Relaxed structures: Hf3ZrO8

One point defect at a time was put into Hf3ZrO8: O vacancy (site 3 of 6); Zr interstitial. The perfect cell has 24 atoms. Its lattice was held, and the atoms relaxed.

Hf3ZrO8 (Pmm2), relaxed in r2SCAN (VASP):
{"group": "Pmm2", "cell": {"a": 3.572, "b": 7.142, "c": 5.187}, "sites": [["Hf", "1b", 0, 0.5, 0.9989], ["Hf", "2h", 0.5, 0.251, 0.5], ["O", "1c", 0.5, 0, 0.3048], ["O", "1c", 0.5, 0, 0.7993], ["O", "1d", 0.5, 0.5, 0.3038], ["O", "1d", 0.5, 0.5, 0.8043], ["O", "2g", 0, 0.2519, 0.1982], ["O", "2g", 0, 0.2528, 0.6958], ["Zr", "1a", 0, 0, 0.0009]]}

A neutral O vacancy (site 3 of 6) in Hf3ZrO8 (Pmm2), 24-atom cell, relaxed in r2SCAN (VASP):
23
Lattice="-3.5722 0 -5.1871 3.5722 0 -5.1871 0 -7.1417 0" pbc="T T T"
O 0.072 -5.365 -9.34
O 0.072 -1.776 -9.34
Hf -1.786 -5.349 -7.755
Hf -1.786 -1.793 -7.755
O -0.004 -5.332 -6.766
O -0.004 -1.809 -6.766
O 1.786 0 -6.322
O -1.786 -3.571 -6.201
O -1.786 0 -6.194
O 1.786 -3.571 -6.137
Hf -3.564 -3.571 -5.182
Hf -0.009 -3.571 -5.182
Zr 0.007 0 -5.197
O -0.072 -5.365 -4.153
O -0.072 -1.776 -4.153
O -1.786 -3.571 -3.582
O 1.786 -3.571 -3.593
O 1.786 0 -3.624
Hf -1.786 -5.397 -2.631
Hf -1.786 -1.744 -2.631
O 0.004 -5.332 -1.579
O 0.004 -1.809 -1.579
Zr -0.007 0 -0.01

A neutral O vacancy (site 3 of 6) in Hf3ZrO8 (Pmm2), 24-atom cell, relaxed in PBEsol (VASP):
23
Lattice="-3.5611 0 -5.1423 3.5611 0 -5.1423 0 -7.1206 0" pbc="T T T"
O 0.07 -5.353 -9.236
O 0.07 -1.768 -9.236
Hf -1.781 -5.334 -7.69
Hf -1.781 -1.787 -7.69
O -0.005 -5.316 -6.681
O -0.005 -1.804 -6.681
O 1.781 0 -6.291
O -1.781 -3.56 -6.179
O -1.781 0 -6.157
O 1.781 -3.56 -6.124
Zr 0.008 0 -5.151
Zr 3.553 0 -5.151
Hf -3.552 -3.56 -5.14
Hf -0.009 -3.56 -5.14
O -0.07 -5.353 -4.093
O -0.07 -1.768 -4.093
O -1.781 -3.56 -3.585
O 1.781 -3.56 -3.595
O 1.781 0 -3.616
Hf -1.781 -5.378 -2.605
Hf -1.781 -1.742 -2.605
O 0.005 -5.316 -1.539
O 0.005 -1.804 -1.539

A neutral Zr interstitial in Hf3ZrO8 (Pmm2), 24-atom cell, relaxed in r2SCAN (VASP):
25
Lattice="-3.5722 0 -5.1871 3.5722 0 -5.1871 0 -7.1417 0" pbc="T T T"
Hf 0 -3.571 -10.266
O 0 -5.405 -9.249
O 0 -1.736 -9.249
Zr 0 0 -7.782
O 0 -5.222 -6.678
O 0 -1.92 -6.678
O -1.848 -3.571 -6.305
O 1.848 -3.571 -6.305
O -1.724 0 -6.338
O 1.724 0 -6.338
Hf 0 -3.571 -5.323
Zr 0 0 -4.995
O 0 -5.233 -4.037
O 0 -1.908 -4.037
O -1.867 -3.571 -3.759
O 1.867 -3.571 -3.759
O -1.655 0 -3.659
O 1.655 0 -3.659
Hf -1.683 -5.236 -2.594
Hf 1.683 -5.236 -2.594
Hf -1.683 -1.905 -2.594
Hf 1.683 -1.905 -2.594
O 0 -5.345 -1.448
O 0 -1.796 -1.448
Zr 0 0 -0.185

A neutral Zr interstitial in Hf3ZrO8 (Pmm2), 24-atom cell, relaxed in PBEsol (VASP):
25
Lattice="-3.5611 0 -5.1423 3.5611 0 -5.1423 0 -7.1206 0" pbc="T T T"
Hf 0 -3.56 -10.189
O 0 -5.357 -9.069
O 0 -1.763 -9.069
Zr 0 0 -7.714
O 0 -5.281 -6.512
O 0 -1.84 -6.512
O -1.754 0 -6.384
O 1.754 0 -6.384
O -1.815 -3.56 -6.332
O 1.815 -3.56 -6.332
Hf 0 -3.56 -5.249
Zr 0 0 -4.959
O 0 -5.25 -3.919
O 0 -1.87 -3.919
O -1.802 -3.56 -3.822
O 1.802 -3.56 -3.822
O -1.725 0 -3.738
O 1.725 0 -3.738
Hf -1.675 -5.217 -2.571
Hf 1.675 -5.217 -2.571
Hf -1.675 -1.904 -2.571
Hf 1.675 -1.904 -2.571
O 0 -5.295 -1.348
O 0 -1.826 -1.348
Zr 0 0 -0.18
